Relaxed structures from a DFT study of interstitial W in YOF (R-3m)

They can include metastable forms and reference structures, such as a clean host or a free molecule. Learned potentials proposed many of the starting structures, and made any amorphous part.

A periodic cell (F22O22WY22, charge +1, net moment 1 μB), relaxed in HSE06:
67
Lattice="7.5924 -6.5752 0 -7.5924 -2.1917 6.2998 -1.8981 -7.6711 -6.2998" pbc="T T T"
F -0.003 -8.747 -5.626
Y 1.818 -9.922 -4.725
Y -1.904 -9.856 -4.553
Y 3.803 -13.115 -4.532
O -0.007 -10.96 -4.007
O 3.802 -10.824 -3.983
O -1.868 -7.652 -3.994
O 2.011 -7.741 -3.991
W 3.797 -8.766 -3.148
O 0.014 -13.141 -2.318
O -5.692 -9.872 -2.274
O -1.884 -9.866 -2.312
O 2.016 -9.797 -2.315
O 5.584 -9.794 -2.312
O -3.796 -6.581 -2.316
O -0.004 -6.554 -2.299
Y -3.784 -10.964 -1.776
Y 0.039 -10.941 -1.78
Y -5.711 -7.68 -1.758
Y -1.893 -7.681 -1.766
Y -0.037 -4.358 -1.761
Y 3.796 -11.065 -1.589
Y 1.809 -7.614 -1.586
Y 5.775 -7.612 -1.579
F -1.821 -12.068 -0.745
F 1.873 -12.055 -0.689
F -7.594 -8.753 -0.694
F -0.014 -8.789 -0.7
F -3.782 -8.712 -0.737
F -1.885 -5.482 -0.685
F 1.914 -5.458 -0.686
F 0.005 -2.211 -0.678
F 3.807 -8.74 -0.475
F -3.804 -10.982 0.473
F -1.91 -14.269 0.683
F 0.016 -10.936 0.694
F -5.706 -7.669 0.682
F -1.87 -7.67 0.685
F 1.822 -7.659 0.741
F 5.757 -7.601 0.747
F -3.808 -4.436 0.733
F 0.004 -4.398 0.689
F 3.816 -4.414 0.698
Y -1.804 -12.112 1.582
Y -3.794 -8.66 1.585
Y 1.887 -5.491 1.749
Y -7.552 -8.793 1.757
Y -0.038 -8.785 1.777
Y 3.786 -8.763 1.773
Y -5.698 -5.47 1.762
Y -1.878 -5.471 1.754
O -2.014 -9.93 2.312
O 1.886 -9.86 2.309
O -7.585 -6.597 2.296
O -3.794 -6.568 2.312
O -0.011 -6.584 2.314
O 3.799 -6.579 2.297
O -1.897 -3.278 2.27
O -3.8 -8.899 3.979
O 0.009 -8.766 4.003
O -5.722 -5.498 3.991
O -1.899 -5.476 3.999
Y -3.801 -6.61 4.529
Y 0.014 -6.563 4.547
Y -5.686 -3.295 4.549
F -1.915 -7.641 5.598
F -3.855 -4.452 5.55

A periodic cell (F22O22WY22), relaxed in HSE06:
67
Lattice="7.5924 -6.5752 0 -7.5924 -2.1917 6.2998 -1.8981 -7.6711 -6.2998" pbc="T T T"
F -0.001 -8.738 -5.635
Y 1.874 -9.892 -4.742
Y -1.885 -9.846 -4.566
Y 3.809 -13.099 -4.517
O -0.002 -10.957 -4.026
O 3.803 -10.857 -3.976
O 1.981 -7.723 -3.982
O -1.855 -7.642 -3.988
W 3.798 -8.769 -3.155
O 0.02 -13.142 -2.323
O -1.88 -9.862 -2.331
O 1.989 -9.815 -2.326
O 5.613 -9.812 -2.318
O -3.789 -6.571 -2.303
O 0 -6.549 -2.282
O -5.695 -9.872 -2.247
Y -3.772 -10.969 -1.822
Y 0.053 -10.931 -1.8
Y -1.884 -7.669 -1.764
Y -0.05 -4.361 -1.776
Y -5.699 -7.661 -1.745
Y 3.797 -11.003 -1.578
Y 1.857 -7.645 -1.57
Y 5.723 -7.641 -1.561
F -1.803 -12.075 -0.774
F -3.769 -8.701 -0.754
F 1.868 -12.054 -0.684
F -0.014 -8.794 -0.695
F -7.597 -8.743 -0.693
F -1.888 -5.478 -0.672
F 1.925 -5.463 -0.675
F 0.006 -2.219 -0.668
F 3.808 -8.71 -0.328
F -3.805 -11.003 0.325
F -1.921 -14.263 0.672
F 0.015 -10.931 0.691
F -5.704 -7.675 0.669
F -1.864 -7.673 0.682
F -3.821 -4.444 0.748
F 0.007 -4.407 0.688
F 3.823 -4.419 0.7
F 1.803 -7.653 0.773
F 5.784 -7.58 0.769
Y -1.857 -12.078 1.569
Y -3.795 -8.724 1.571
Y -1.891 -5.491 1.742
Y 1.89 -5.482 1.747
Y -7.54 -8.788 1.774
Y -0.05 -8.794 1.798
Y 3.774 -8.757 1.819
Y -5.706 -5.483 1.76
O -1.895 -3.28 2.243
O -1.985 -9.91 2.324
O 1.882 -9.867 2.328
O -7.592 -6.599 2.279
O -3.801 -6.58 2.297
O -0.017 -6.582 2.32
O 3.803 -6.574 2.314
O -3.8 -8.871 3.97
O 0.006 -8.768 4.022
O -5.733 -5.509 3.985
O -1.903 -5.481 3.983
Y -3.807 -6.63 4.511
Y 0.011 -6.573 4.549
Y -5.705 -3.304 4.564
F -3.88 -4.475 5.528
F -1.922 -7.636 5.596

A periodic cell (F22O22WY22, charge +6), relaxed in DD-RSH-CAM:
67
Lattice="7.5924 -6.5752 0 -7.5924 -2.1917 6.2998 -1.8981 -7.6711 -6.2998" pbc="T T T"
F 0.026 -8.682 -5.673
Y 1.732 -9.923 -5.068
Y 3.794 -13.18 -4.541
Y -1.851 -9.892 -4.519
O 3.794 -10.315 -4.291
O 0.139 -10.879 -3.966
O -1.839 -7.64 -4.012
W 3.822 -8.765 -3.208
O 0.14 -6.609 -2.358
O -3.74 -6.364 -2.395
O -0.013 -13.117 -2.318
O -5.696 -9.853 -2.26
O -1.855 -9.86 -2.316
O 5.278 -9.62 -2.326
O 2.476 -9.621 -2.178
O 3.88 -7.193 -2.142
Y -3.767 -10.98 -1.879
Y -0.032 -10.986 -1.767
Y -5.744 -7.653 -1.806
Y -1.838 -7.655 -1.849
Y 0.163 -4.449 -1.703
Y 1.767 -7.594 -1.387
Y 3.859 -11.133 -1.253
Y 5.902 -7.639 -1.278
F -3.76 -8.477 -0.955
F -1.861 -12.067 -0.788
F -7.676 -8.752 -0.753
F 1.87 -11.99 -0.673
F 0.102 -8.857 -0.743
F 2.049 -5.494 -0.733
F -1.752 -5.433 -0.706
F 0.014 -2.319 -0.678
F 4.031 -8.939 -0.289
F -4.134 -10.686 0.211
F -1.797 -7.744 0.621
F -1.958 -14.268 0.696
F -0.01 -10.918 0.717
F -5.778 -7.714 0.657
F 0.156 -4.433 0.711
F 3.902 -4.376 0.696
F 1.895 -7.659 0.779
F 5.835 -7.587 0.875
F -3.763 -4.628 0.9
Y -3.798 -8.581 1.189
Y -1.658 -12.187 1.374
Y -7.651 -8.752 1.685
Y 0.085 -8.759 1.731
Y 3.829 -8.773 1.846
Y -5.68 -5.502 1.806
Y -1.786 -5.514 1.764
Y 1.944 -5.465 1.786
O -2.415 -10.14 2.052
O -1.834 -3.317 2.219
O -5.255 -10.096 2.282
O 1.911 -9.88 2.285
O -3.775 -6.765 2.326
O -7.639 -6.594 2.347
O 0.064 -6.63 2.293
O 3.831 -6.561 2.305
O -0.092 -8.875 3.93
O -5.677 -5.537 3.971
O -1.867 -5.516 3.958
Y -3.725 -6.576 4.487
Y 0.012 -6.617 4.486
Y -5.681 -3.279 4.483
F -3.883 -4.51 5.381
F -1.944 -7.703 5.577

A periodic cell (F22O22WY22, charge +5, net moment 1 μB), relaxed in DD-RSH-CAM:
67
Lattice="7.5924 -6.5752 0 -7.5924 -2.1917 6.2998 -1.8981 -7.6711 -6.2998" pbc="T T T"
F -0.008 -8.676 -5.653
F 1.981 -12.025 -5.57
Y 1.684 -9.894 -4.94
Y 3.772 -13.191 -4.558
Y -1.908 -9.886 -4.518
O 3.781 -10.315 -4.219
O 0.054 -10.902 -3.984
O 2.214 -7.869 -4.012
O -1.88 -7.643 -4.014
W 3.797 -8.769 -3.148
O -3.792 -6.381 -2.402
O -0.016 -13.105 -2.325
O -1.884 -9.848 -2.312
O 5.382 -9.669 -2.289
O 0.044 -6.566 -2.34
O -5.707 -9.841 -2.242
O 2.264 -9.658 -2.205
O 3.813 -7.219 -2.082
Y -3.787 -10.957 -1.846
Y -0.017 -10.954 -1.773
Y -5.751 -7.633 -1.791
Y -1.904 -7.64 -1.829
Y 0.053 -4.397 -1.714
Y 1.676 -7.602 -1.425
Y 5.912 -7.638 -1.365
Y 3.808 -11.089 -1.297
F -3.795 -8.492 -0.883
F -1.829 -12.061 -0.773
F 1.848 -12.018 -0.666
F -0.005 -8.817 -0.715
F -7.672 -8.711 -0.71
F -1.826 -5.454 -0.691
F 2 -5.491 -0.725
F 0.011 -2.28 -0.652
F 3.931 -9.003 -0.298
F -3.918 -10.726 0.296
F -1.999 -14.234 0.722
F 0.005 -10.905 0.708
F -5.764 -7.701 0.69
F -1.846 -7.711 0.665
F 0.081 -4.437 0.706
F 1.834 -7.666 0.766
F 5.782 -7.598 0.816
F -3.796 -4.659 0.882
Y -3.806 -8.64 1.297
Y -1.676 -12.12 1.418
Y -7.648 -8.75 1.708
Y 0.021 -8.771 1.768
Y 3.789 -8.768 1.842
Y -5.687 -5.512 1.826
Y -1.839 -5.518 1.788
Y 1.896 -5.479 1.777
O -2.261 -10.068 2.209
O -1.883 -3.309 2.238
O 1.887 -9.878 2.307
O -7.637 -6.58 2.334
O 0.02 -6.62 2.32
O 3.798 -6.569 2.298
O -3.798 -6.771 2.399
O -0.05 -8.821 3.979
O -5.711 -5.508 4.01
O -1.897 -5.486 3.998
Y 0.006 -6.574 4.518
Y -5.683 -3.264 4.513
Y -3.771 -6.535 4.554
F -3.88 -4.455 5.479
F -1.978 -7.7 5.565

A periodic cell (F22O22WY22, charge +4, net moment 2 μB), relaxed in DD-RSH-CAM:
67
Lattice="7.5924 -6.5752 0 -7.5924 -2.1917 6.2998 -1.8981 -7.6711 -6.2998" pbc="T T T"
F 1.991 -12.044 -5.567
F 0.086 -8.639 -5.58
Y 1.796 -9.9 -4.798
Y 3.756 -13.22 -4.567
Y -1.902 -9.887 -4.539
O 0.04 -10.913 -4.005
O -1.927 -7.679 -4.019
O 3.798 -10.5 -3.919
O 2.266 -7.895 -3.883
W 3.793 -8.776 -2.848
O -3.831 -6.562 -2.372
O -0.025 -6.519 -2.377
O 0.017 -13.099 -2.331
O -5.699 -9.869 -2.292
O -1.88 -9.875 -2.303
O 2.086 -9.774 -2.175
O 5.508 -9.764 -2.153
O 3.797 -6.776 -2.205
Y -3.793 -10.965 -1.79
Y 0.029 -10.932 -1.766
Y -5.756 -7.699 -1.772
Y -1.921 -7.705 -1.792
Y -0.048 -4.322 -1.738
Y 3.781 -11.218 -1.461
Y 1.675 -7.506 -1.525
Y 5.911 -7.528 -1.505
F -1.818 -12.085 -0.751
F -7.669 -8.712 -0.719
F -0.031 -8.719 -0.729
F 3.785 -8.746 -0.736
F -3.805 -8.632 -0.744
F -1.903 -5.575 -0.662
F 1.895 -5.435 -0.676
F 0.055 -2.135 -0.66
F 1.865 -12.114 -0.618
F -3.807 -10.923 0.446
F -0.06 -10.844 0.706
F 1.862 -7.671 0.715
F 5.693 -7.643 0.728
F -3.801 -4.416 0.749
F -0.004 -4.359 0.669
F -1.994 -14.23 0.759
F -5.775 -7.786 0.771
F -1.861 -7.783 0.766
Y -1.812 -12.077 1.491
Y -3.81 -8.644 1.53
Y -7.716 -8.704 1.693
Y 0.064 -8.717 1.728
Y 3.799 -8.783 1.779
Y -5.719 -5.473 1.789
Y -1.869 -5.471 1.763
Y 1.903 -5.45 1.752
O 1.9 -9.864 2.296
O -3.813 -6.604 2.308
O 0.027 -6.551 2.284
O 3.777 -6.598 2.286
O -7.666 -6.519 2.297
O -1.892 -3.284 2.269
O -2.269 -10.082 2.408
O 0.004 -8.751 3.929
O -5.736 -5.499 3.996
O -1.91 -5.486 3.989
Y -3.8 -6.586 4.526
Y 0.019 -6.527 4.502
Y -5.669 -3.282 4.531
F -3.871 -4.454 5.544
F -1.878 -7.644 5.607

A periodic cell (F22O22WY22, charge +3, net moment 1 μB), relaxed in DD-RSH-CAM:
67
Lattice="7.5924 -6.5752 0 -7.5924 -2.1917 6.2998 -1.8981 -7.6711 -6.2998" pbc="T T T"
F 0 -8.758 -5.6
Y 1.712 -9.968 -4.72
Y 3.773 -13.138 -4.523
Y -1.934 -9.863 -4.536
O -0.035 -10.972 -3.989
O -1.915 -7.661 -4.013
O 3.776 -10.776 -3.934
O 2.036 -7.767 -3.945
W 3.788 -8.758 -3.143
O 2.034 -9.771 -2.368
O -0.015 -13.125 -2.285
O -5.702 -9.86 -2.298
O -1.891 -9.862 -2.298
O 5.542 -9.749 -2.342
O -3.813 -6.601 -2.295
O -0.034 -6.55 -2.31
Y -3.794 -10.954 -1.766
Y 0.001 -10.943 -1.752
Y -1.912 -7.693 -1.763
Y -5.74 -7.684 -1.742
Y -0.013 -4.35 -1.734
Y 3.781 -11.115 -1.592
Y 1.741 -7.581 -1.602
Y 5.865 -7.548 -1.566
F 3.783 -8.752 -0.909
F -5.671 -12.051 -0.695
F -1.909 -12.02 -0.684
F 1.877 -12.024 -0.677
F -7.598 -8.755 -0.667
F -3.803 -8.794 -0.687
F 0.004 -8.776 -0.696
F -1.906 -5.463 -0.698
F 1.896 -5.47 -0.707
F -0.016 -2.183 -0.686
F -1.913 -14.238 0.721
F -0.019 -10.931 0.712
F -5.701 -7.669 0.712
F -1.892 -7.683 0.691
F 1.896 -7.687 0.698
F 5.654 -7.659 0.71
F -0.01 -4.377 0.683
F 3.798 -4.384 0.696
F -3.805 -4.335 0.7
F -3.797 -10.954 0.917
Y -1.757 -12.127 1.616
Y -3.796 -8.591 1.606
Y -7.595 -8.783 1.748
Y -0.016 -8.764 1.766
Y 3.779 -8.754 1.784
Y 1.876 -5.5 1.76
Y -5.695 -5.439 1.777
Y -1.867 -5.448 1.757
O 1.875 -9.845 2.314
O -7.574 -6.584 2.324
O 0 -6.583 2.299
O 3.781 -6.563 2.31
O -3.795 -6.529 2.309
O -1.905 -3.273 2.315
O -2.05 -9.936 2.382
O -3.792 -8.929 3.947
O 0.019 -8.735 4.004
O -5.693 -5.472 4.027
O -1.897 -5.474 4.005
Y -3.789 -6.569 4.536
Y 0.008 -6.537 4.554
Y -5.674 -3.27 4.551
F -1.917 -7.654 5.62

A periodic cell (F22O22WY22, charge +2), relaxed in DD-RSH-CAM:
67
Lattice="7.5924 -6.5752 0 -7.5924 -2.1917 6.2998 -1.8981 -7.6711 -6.2998" pbc="T T T"
F 0.01 -8.77 -5.61
Y 1.778 -9.944 -4.68
Y -1.915 -9.868 -4.554
Y 3.789 -13.14 -4.538
O -0.026 -10.979 -3.997
O -1.901 -7.671 -4.021
O 2.005 -7.736 -3.955
O 3.8 -10.841 -3.947
W 3.797 -8.768 -3.152
O 2.006 -9.801 -2.355
O -0.004 -13.138 -2.294
O -5.694 -9.868 -2.31
O -1.884 -9.869 -2.308
O 5.59 -9.798 -2.349
O -3.804 -6.622 -2.304
O -0.037 -6.555 -2.312
Y -3.786 -10.965 -1.772
Y 0.019 -10.947 -1.766
Y -5.726 -7.691 -1.752
Y -1.903 -7.699 -1.768
Y -0.018 -4.356 -1.749
Y 3.795 -11.108 -1.624
Y 1.768 -7.594 -1.629
Y 5.818 -7.589 -1.623
F 3.794 -8.76 -0.891
F -5.659 -12.055 -0.704
F -1.903 -12.031 -0.696
F 1.892 -12.045 -0.689
F -7.581 -8.767 -0.679
F -3.794 -8.809 -0.695
F 0.001 -8.779 -0.7
F -1.904 -5.478 -0.695
F 1.896 -5.474 -0.703
F -0.007 -2.189 -0.692
F -1.893 -14.251 0.699
F 0.001 -10.947 0.697
F -5.686 -7.672 0.691
F -1.889 -7.68 0.685
F 1.906 -7.694 0.692
F 5.661 -7.671 0.701
F -0.009 -4.383 0.676
F 3.804 -4.391 0.685
F -3.796 -4.341 0.692
F -3.792 -10.965 0.886
Y -1.766 -12.132 1.625
Y -3.792 -8.617 1.62
Y -7.571 -8.794 1.746
Y -1.864 -5.459 1.748
Y 1.887 -5.497 1.748
Y -0.017 -8.778 1.763
Y 3.788 -8.76 1.769
Y -5.686 -5.451 1.764
O 1.886 -9.857 2.305
O -7.553 -6.595 2.308
O 0.007 -6.587 2.29
O 3.788 -6.569 2.299
O -3.786 -6.527 2.301
O -1.896 -3.283 2.306
O -2.004 -9.924 2.352
O -3.798 -8.886 3.943
O 0.029 -8.746 3.994
O -5.689 -5.479 4.017
O -1.887 -5.485 3.997
Y -3.786 -6.586 4.535
Y 0.014 -6.558 4.548
Y -5.675 -3.282 4.55
F -1.904 -7.663 5.611

A periodic cell (F22O22WY22, charge +1, net moment 1 μB), relaxed in DD-RSH-CAM:
67
Lattice="7.5924 -6.5752 0 -7.5924 -2.1917 6.2998 -1.8981 -7.6711 -6.2998" pbc="T T T"
F 0 -8.749 -5.623
Y 1.823 -9.92 -4.719
Y -1.906 -9.856 -4.553
Y 3.802 -13.119 -4.534
O -0.005 -10.958 -4.006
O 3.802 -10.824 -3.986
O -1.867 -7.653 -3.992
O 2.011 -7.741 -3.994
W 3.797 -8.766 -3.148
O 0.015 -13.142 -2.319
O -5.692 -9.872 -2.278
O -1.885 -9.866 -2.314
O 2.015 -9.797 -2.312
O 5.585 -9.794 -2.309
O -3.796 -6.577 -2.318
O -0.002 -6.557 -2.3
Y -3.785 -10.963 -1.772
Y 0.035 -10.944 -1.779
Y -5.71 -7.68 -1.758
Y -1.895 -7.682 -1.766
Y -0.035 -4.36 -1.76
Y 3.796 -11.059 -1.596
Y 1.814 -7.617 -1.593
Y 5.77 -7.615 -1.585
F -1.821 -12.07 -0.739
F 1.877 -12.054 -0.691
F -7.594 -8.753 -0.695
F -0.011 -8.787 -0.704
F -3.782 -8.709 -0.732
F -1.888 -5.481 -0.689
F 1.916 -5.463 -0.688
F 0.002 -2.21 -0.681
F 3.807 -8.739 -0.471
F -3.804 -10.982 0.469
F -1.913 -14.264 0.685
F 0.014 -10.938 0.699
F -5.702 -7.67 0.685
F -1.873 -7.672 0.688
F 1.822 -7.657 0.736
F 5.759 -7.602 0.741
F -3.808 -4.439 0.728
F 0.004 -4.398 0.689
F 3.816 -4.41 0.702
Y -1.809 -12.109 1.589
Y -3.794 -8.666 1.592
Y 1.887 -5.492 1.749
Y -7.554 -8.791 1.757
Y -0.033 -8.782 1.775
Y 3.787 -8.763 1.769
Y -5.696 -5.469 1.762
Y -1.879 -5.47 1.754
O -2.013 -9.929 2.309
O 1.887 -9.86 2.311
O -7.588 -6.594 2.296
O -3.794 -6.572 2.313
O -0.012 -6.583 2.316
O 3.799 -6.58 2.299
O -1.898 -3.278 2.274
O -3.799 -8.898 3.982
O 0.006 -8.768 4.002
O -5.723 -5.498 3.989
O -1.898 -5.475 3.997
Y -3.8 -6.605 4.53
Y 0.014 -6.562 4.547
Y -5.684 -3.294 4.55
F -1.916 -7.645 5.594
F -3.858 -4.452 5.556

A periodic cell (F22O22WY22), relaxed in DD-RSH-CAM:
67
Lattice="7.5924 -6.5752 0 -7.5924 -2.1917 6.2998 -1.8981 -7.6711 -6.2998" pbc="T T T"
F -0.002 -8.741 -5.632
Y 1.876 -9.891 -4.733
Y -1.889 -9.848 -4.564
Y 3.809 -13.102 -4.519
O -0.001 -10.956 -4.023
O 3.803 -10.853 -3.982
O 1.981 -7.724 -3.988
O -1.855 -7.643 -3.986
W 3.797 -8.766 -3.147
O 0.02 -13.143 -2.324
O -1.879 -9.858 -2.331
O 1.988 -9.816 -2.318
O 5.614 -9.812 -2.314
O -3.789 -6.569 -2.305
O 0.004 -6.551 -2.284
O -5.696 -9.871 -2.243
Y -3.775 -10.968 -1.831
Y 0.046 -10.936 -1.799
Y -1.884 -7.669 -1.763
Y -0.044 -4.364 -1.775
Y -5.7 -7.666 -1.748
Y 3.797 -11 -1.589
Y 1.865 -7.648 -1.578
Y 5.716 -7.643 -1.571
F -1.804 -12.078 -0.77
F 1.871 -12.055 -0.689
F -0.01 -8.792 -0.702
F -7.599 -8.743 -0.693
F -3.768 -8.694 -0.746
F -1.891 -5.476 -0.675
F 1.932 -5.469 -0.676
F 0.005 -2.217 -0.672
F 3.813 -8.708 -0.307
F -3.81 -11.004 0.304
F -1.927 -14.258 0.673
F 0.012 -10.933 0.695
F -5.701 -7.677 0.673
F -1.867 -7.673 0.687
F -3.822 -4.45 0.741
F 0.009 -4.408 0.687
F 3.824 -4.415 0.707
F 1.803 -7.65 0.767
F 5.793 -7.576 0.76
Y -1.859 -12.079 1.574
Y -3.795 -8.727 1.584
Y -1.889 -5.485 1.744
Y 1.89 -5.484 1.748
Y -7.545 -8.787 1.772
Y -0.044 -8.791 1.795
Y 3.776 -8.759 1.827
Y -5.706 -5.481 1.759
O -1.894 -3.28 2.239
O -1.986 -9.913 2.316
O 1.88 -9.868 2.328
O -7.592 -6.599 2.281
O -3.801 -6.58 2.3
O -0.018 -6.583 2.321
O 3.804 -6.573 2.313
O -3.8 -8.869 3.978
O 0.003 -8.77 4.02
O -5.735 -5.508 3.983
O -1.904 -5.482 3.982
Y -3.807 -6.622 4.515
Y 0.01 -6.571 4.548
Y -5.701 -3.302 4.561
F -3.89 -4.477 5.537
F -1.923 -7.64 5.589

A periodic cell (F22O22WY22, charge +6), relaxed in r2SCAN:
67
Lattice="7.5924 -6.5752 0 -7.5924 -2.1917 6.2998 -1.8981 -7.6711 -6.2998" pbc="T T T"
F 0.015 -8.694 -5.685
Y 1.734 -9.929 -5.066
Y 3.798 -13.148 -4.542
Y -1.852 -9.89 -4.521
O 3.797 -10.362 -4.279
O 0.142 -10.879 -3.974
O -1.837 -7.637 -4.023
W 3.821 -8.766 -3.209
O 0.135 -6.604 -2.35
O -3.742 -6.369 -2.38
O -0.014 -13.114 -2.308
O -5.695 -9.854 -2.257
O -1.848 -9.86 -2.307
O 5.315 -9.641 -2.338
O 2.441 -9.641 -2.187
O 3.879 -7.15 -2.156
Y -3.766 -10.981 -1.871
Y -0.006 -10.974 -1.766
Y -5.745 -7.653 -1.804
Y -1.835 -7.656 -1.844
Y 0.133 -4.43 -1.704
Y 1.764 -7.587 -1.397
Y 3.859 -11.133 -1.253
Y 5.898 -7.633 -1.279
F -3.761 -8.509 -0.963
F -1.875 -12.057 -0.788
F 1.872 -12.003 -0.664
F -7.665 -8.761 -0.746
F 0.084 -8.845 -0.727
F 2.032 -5.484 -0.712
F -1.755 -5.445 -0.691
F 0.025 -2.306 -0.664
F 4.031 -8.928 -0.328
F -4.133 -10.705 0.25
F -5.776 -7.704 0.643
F -1.798 -7.73 0.613
F -1.939 -14.278 0.676
F 0.005 -10.926 0.698
F 0.145 -4.423 0.708
F 3.89 -4.388 0.676
F 1.909 -7.671 0.78
F 5.818 -7.587 0.884
F -3.762 -4.602 0.909
Y -3.797 -8.581 1.196
Y -1.653 -12.193 1.382
Y -7.622 -8.77 1.684
Y 0.058 -8.773 1.73
Y 3.827 -8.769 1.838
Y -5.682 -5.501 1.801
Y -1.784 -5.513 1.763
Y 1.943 -5.467 1.777
O -2.38 -10.125 2.057
O -1.836 -3.315 2.216
O -5.291 -10.077 2.291
O 1.904 -9.88 2.275
O -3.775 -6.76 2.314
O -7.632 -6.6 2.339
O 0.066 -6.634 2.285
O 3.832 -6.553 2.296
O -0.098 -8.875 3.939
O -5.682 -5.537 3.981
O -1.867 -5.521 3.967
Y -3.728 -6.604 4.49
Y 0.014 -6.615 4.496
Y -5.681 -3.28 4.485
F -3.868 -4.508 5.371
F -1.932 -7.691 5.594
